Relaxed structures: HfTiN2

One point defect at a time was put into HfTiN2: N vacancy (site 2 of 4); Hf vacancy (site 2 of 2); H interstitial. The perfect cell has 24 atoms. Its lattice was held, and the atoms relaxed.

A neutral N vacancy (site 2 of 4) in HfTiN2 (P2/m), 24-atom cell, relaxed in PBEsol (VASP):
23
Lattice="-5.3398 3.0938 -0.0103 5.3398 3.0938 0.0103 -0.0145 -3.0938 -7.5594" pbc="T T T"
Hf -0.94 -1.547 -6.305
Ti -3.545 -0.018 -6.283
Ti 1.795 0.018 -6.273
Hf -0.918 1.547 -6.315
N -4.429 1.547 -5.053
N 0.926 1.547 -5.065
N -1.832 0.002 -5.022
N 3.508 -0.002 -5.012
Ti -2.742 1.547 -3.854
Hf 0.005 -0.013 -3.79
Hf 0.005 3.107 -3.79
Ti 2.659 1.547 -3.75
N 4.41 1.547 -2.494
N -3.499 3.076 -2.545
N 1.841 3.112 -2.535
Hf 0.925 4.641 -1.262
Hf 0.938 1.547 -1.238
Ti 3.506 3.016 -1.235
Ti -1.834 3.172 -1.245
N -0.002 0.002 -0.001
N -2.653 1.547 -0.026
N 2.665 1.547 0.003
N -0.002 3.091 -0.001

A neutral Hf vacancy (site 2 of 2) in HfTiN2 (P2/m), 24-atom cell, relaxed in PBEsol (VASP):
{"group": "C2/m", "cell": {"a": 10.68, "b": 6.188, "c": 9.238, "beta": 125.09}, "sites": [["Hf", "2c", 0, 0, 0.5], ["Hf", "8j", 0.2469, 0.2546, 0.8263], ["N", "4g", 0, 0.2526, 0], ["N", "4i", 0.2381, 0, 0.3304], ["N", "4i", 0.2479, 0.5, 0.3378], ["N", "4i", 0.2487, 0.5, 0.9992], ["N", "8j", 0.0038, 0.2412, 0.3256], ["Ti", "4f", 0.25, 0.25, 0.5], ["Ti", "4i", 0.0006, 0, 0.8394], ["Ti", "4i", 0.0053, 0.5, 0.1784]]}

A neutral H interstitial in HfTiN2 (P2/m), 24-atom cell, relaxed in PBEsol (VASP):
25
Lattice="-5.3398 3.0938 -0.0103 5.3398 3.0938 0.0103 -0.0145 -3.0938 -7.5594" pbc="T T T"
N 2.655 1.547 -7.549
Hf -0.941 -1.547 -6.31
Ti -3.541 0.022 -6.288
Ti 1.799 -0.022 -6.278
Hf -0.941 1.547 -6.324
N 0.922 1.547 -5.183
N -1.826 -0.008 -5.006
N 3.514 0.008 -4.996
N -4.434 1.547 -5.049
Hf 0 0.015 -3.775
Ti -2.673 1.547 -3.795
Ti 2.62 1.547 -3.763
Hf 0 3.079 -3.775
H 0.954 1.547 -3.174
N -1.021 1.547 -2.461
N 4.407 1.547 -2.506
N -3.477 3.003 -2.51
N 1.863 3.184 -2.5
Hf 0.916 1.547 -1.253
Ti -1.824 3.097 -1.277
Ti 3.516 3.091 -1.267
Hf 0.921 4.641 -1.223
N -0.008 0.01 -0.008
N 2.661 1.547 -0.003
N -0.008 3.084 -0.008
